Relaxed structures: La2Cu2GeSn

In La2Cu2GeSn, one Ge atom in 4 was replaced by Ga, As or Sb. All runs used one cell of 24 atoms, in which the atoms and the lattice relaxed.

La2Cu2GeSn (P-6m2), relaxed in HSE06:
{"group": "P-6m2", "cell": {"a": 4.475, "c": 8.209}, "sites": [["Cu", "1d", "1/3", "2/3", 0.5], ["Cu", "1e", "2/3", "1/3", 0], ["Ge", "1c", "1/3", "2/3", 0], ["La", "2g", 0, 0, 0.2406], ["Sn", "1f", "2/3", "1/3", 0.5]]}

La2Cu2GeSn (P-6m2), relaxed in HISS:
{"group": "P-6m2", "cell": {"a": 4.468, "c": 8.225}, "sites": [["Cu", "1a", 0, 0, 0], ["Cu", "1d", "1/3", "2/3", 0.5], ["Ge", "1c", "1/3", "2/3", 0], ["La", "2i", "2/3", "1/3", 0.2406], ["Sn", "1b", 0, 0, 0.5]]}

Ga substituting for Ge in La2Cu2GeSn (P-6m2), 1 in 4, relaxed in r2SCAN:
{"group": "P-6m2", "cell": {"a": 8.864, "c": 8.373}, "sites": [["Cu", "1a", 0, 0, 0], ["Cu", "1f", "2/3", "1/3", 0.5], ["Cu", "3j", 0.5007, 0.0014, 0], ["Cu", "3k", 0.1668, 0.3336, 0.5], ["Ga", "1e", "2/3", "1/3", 0], ["Ge", "3j", 0.1674, 0.3348, 0], ["La", "2h", "1/3", "2/3", 0.2368], ["La", "6n", 0.3337, 0.1668, 0.236], ["Sn", "1b", 0, 0, 0.5], ["Sn", "3k", 0.0001, 0.5, 0.5]]}

Ga substituting for Ge in La2Cu2GeSn (P-6m2), 1 in 4, relaxed in PBEsol:
{"group": "P-6m2", "cell": {"a": 8.819, "c": 8.112}, "sites": [["Cu", "1b", 0, 0, 0.5], ["Cu", "1e", "2/3", "1/3", 0], ["Cu", "3j", 0.1663, 0.3325, 0], ["Cu", "3k", 0.0005, 0.5002, 0.5], ["Ga", "1a", 0, 0, 0], ["Ge", "3j", 0.0017, 0.5008, 0], ["La", "2h", "1/3", "2/3", 0.2375], ["La", "6n", 0.334, 0.167, 0.2362], ["Sn", "1f", "2/3", "1/3", 0.5], ["Sn", "3k", 0.1663, 0.3326, 0.5]]}

Ga substituting for Ge in La2Cu2GeSn (P-6m2), 1 in 4, relaxed in HSE06:
{"group": "P-6m2", "cell": {"a": 8.946, "c": 8.257}, "sites": [["Cu", "1a", 0, 0, 0], ["Cu", "1f", "2/3", "1/3", 0.5], ["Cu", "3j", 0.5004, 0.0008, 0], ["Cu", "3k", 0.1669, 0.3338, 0.5], ["Ga", "1e", "2/3", "1/3", 0], ["Ge", "3j", 0.1674, 0.3348, 0], ["La", "2h", "1/3", "2/3", 0.2382], ["La", "6n", 0.3334, 0.1667, 0.2375], ["Sn", "1b", 0, 0, 0.5], ["Sn", "3k", 0.5001, 0.0003, 0.5]]}

Ga substituting for Ge in La2Cu2GeSn (P-6m2), 1 in 4, relaxed in HISS:
{"group": "P-6m2", "cell": {"a": 8.935, "c": 8.269}, "sites": [["Cu", "1b", 0, 0, 0.5], ["Cu", "1e", "2/3", "1/3", 0], ["Cu", "3j", 0.1664, 0.3328, 0], ["Cu", "3k", 0.0005, 0.5002, 0.5], ["Ga", "1a", 0, 0, 0], ["Ge", "3j", 0.0013, 0.5007, 0], ["La", "2h", "1/3", "2/3", 0.2382], ["La", "6n", 0.3332, 0.1666, 0.2376], ["Sn", "1f", "2/3", "1/3", 0.5], ["Sn", "3k", 0.1665, 0.3331, 0.5]]}

As substituting for Ge in La2Cu2GeSn (P-6m2), 1 in 4, relaxed in r2SCAN:
{"group": "P-6m2", "cell": {"a": 8.856, "c": 8.334}, "sites": [["As", "1e", "2/3", "1/3", 0], ["Cu", "1a", 0, 0, 0], ["Cu", "1f", "2/3", "1/3", 0.5], ["Cu", "3j", 0.007, 0.5035, 0], ["Cu", "3k", 0.1667, 0.3335, 0.5], ["Ge", "3j", 0.1658, 0.3316, 0], ["La", "2h", "1/3", "2/3", 0.2427], ["La", "6n", 0.332, 0.166, 0.2416], ["Sn", "1b", 0, 0, 0.5], ["Sn", "3k", 0.5006, 0.0012, 0.5]]}

As substituting for Ge in La2Cu2GeSn (P-6m2), 1 in 4, relaxed in PBEsol:
{"group": "P-6m2", "cell": {"a": 8.815, "c": 8.067}, "sites": [["As", "1e", "2/3", "1/3", 0], ["Cu", "1a", 0, 0, 0], ["Cu", "1f", "2/3", "1/3", 0.5], ["Cu", "3j", 0.0053, 0.5026, 0], ["Cu", "3k", 0.1667, 0.3334, 0.5], ["Ge", "3j", 0.1659, 0.3318, 0], ["La", "2h", "1/3", "2/3", 0.2422], ["La", "6n", 0.3325, 0.1663, 0.2411], ["Sn", "1b", 0, 0, 0.5], ["Sn", "3k", 0.5005, 0.0011, 0.5]]}

As substituting for Ge in La2Cu2GeSn (P-6m2), 1 in 4, relaxed in HSE06:
{"group": "P-6m2", "cell": {"a": 8.946, "c": 8.182}, "sites": [["As", "1a", 0, 0, 0], ["Cu", "1b", 0, 0, 0.5], ["Cu", "1e", "2/3", "1/3", 0], ["Cu", "3j", 0.1697, 0.3394, 0], ["Cu", "3k", 0.0001, 0.5, 0.5], ["Ge", "3j", 0.5008, 0.0016, 0], ["La", "2h", "1/3", "2/3", 0.2431], ["La", "6n", 0.3347, 0.1674, 0.2419], ["Sn", "1f", "2/3", "1/3", 0.5], ["Sn", "3k", 0.166, 0.332, 0.5]]}

As substituting for Ge in La2Cu2GeSn (P-6m2), 1 in 4, relaxed in HISS:
{"group": "P-6m2", "cell": {"a": 8.933, "c": 8.198}, "sites": [["As", "1a", 0, 0, 0], ["Cu", "1b", 0, 0, 0.5], ["Cu", "1e", "2/3", "1/3", 0], ["Cu", "3j", 0.1697, 0.3395, 0], ["Cu", "3k", 0.0001, 0.5001, 0.5], ["Ge", "3j", 0.5008, 0.0015, 0], ["La", "2h", "1/3", "2/3", 0.2431], ["La", "6n", 0.3349, 0.1675, 0.242], ["Sn", "1f", "2/3", "1/3", 0.5], ["Sn", "3k", 0.166, 0.332, 0.5]]}

Sb substituting for Ge in La2Cu2GeSn (P-6m2), 1 in 4, relaxed in r2SCAN:
{"group": "P-6m2", "cell": {"a": 8.914, "c": 8.368}, "sites": [["Cu", "1a", 0, 0, 0], ["Cu", "1f", "2/3", "1/3", 0.5], ["Cu", "3j", 0.0163, 0.5081, 0], ["Cu", "3k", 0.1672, 0.3345, 0.5], ["Ge", "3j", 0.1659, 0.3318, 0], ["La", "2h", "1/3", "2/3", 0.2431], ["La", "6n", 0.3263, 0.1631, 0.2449], ["Sb", "1e", "2/3", "1/3", 0], ["Sn", "1b", 0, 0, 0.5], ["Sn", "3k", 0.5009, 0.0017, 0.5]]}

Sb substituting for Ge in La2Cu2GeSn (P-6m2), 1 in 4, relaxed in PBEsol:
{"group": "P-6m2", "cell": {"a": 8.873, "c": 8.092}, "sites": [["Cu", "1a", 0, 0, 0], ["Cu", "1f", "2/3", "1/3", 0.5], ["Cu", "3j", 0.0147, 0.5073, 0], ["Cu", "3k", 0.1672, 0.3344, 0.5], ["Ge", "3j", 0.1661, 0.3322, 0], ["La", "2h", "1/3", "2/3", 0.2432], ["La", "6n", 0.3265, 0.1633, 0.2445], ["Sb", "1e", "2/3", "1/3", 0], ["Sn", "1b", 0, 0, 0.5], ["Sn", "3k", 0.5009, 0.0018, 0.5]]}

Sb substituting for Ge in La2Cu2GeSn (P-6m2), 1 in 4, relaxed in HSE06:
{"group": "P-6m2", "cell": {"a": 9.004, "c": 8.211}, "sites": [["Cu", "1a", 0, 0, 0], ["Cu", "1f", "2/3", "1/3", 0.5], ["Cu", "3j", 0.0146, 0.5073, 0], ["Cu", "3k", 0.1672, 0.3345, 0.5], ["Ge", "3j", 0.166, 0.3321, 0], ["La", "2h", "1/3", "2/3", 0.2439], ["La", "6n", 0.3267, 0.1633, 0.245], ["Sb", "1e", "2/3", "1/3", 0], ["Sn", "1b", 0, 0, 0.5], ["Sn", "3k", 0.5009, 0.0018, 0.5]]}

Sb substituting for Ge in La2Cu2GeSn (P-6m2), 1 in 4, relaxed in HISS:
{"group": "P-6m2", "cell": {"a": 8.99, "c": 8.231}, "sites": [["Cu", "1b", 0, 0, 0.5], ["Cu", "1e", "2/3", "1/3", 0], ["Cu", "3j", 0.1739, 0.3478, 0], ["Cu", "3k", 0.0012, 0.5006, 0.5], ["Ge", "3j", 0.5006, 0.0012, 0], ["La", "2h", "1/3", "2/3", 0.2439], ["La", "6n", 0.3401, 0.17, 0.245], ["Sb", "1a", 0, 0, 0], ["Sn", "1f", "2/3", "1/3", 0.5], ["Sn", "3k", 0.1658, 0.3315, 0.5]]}
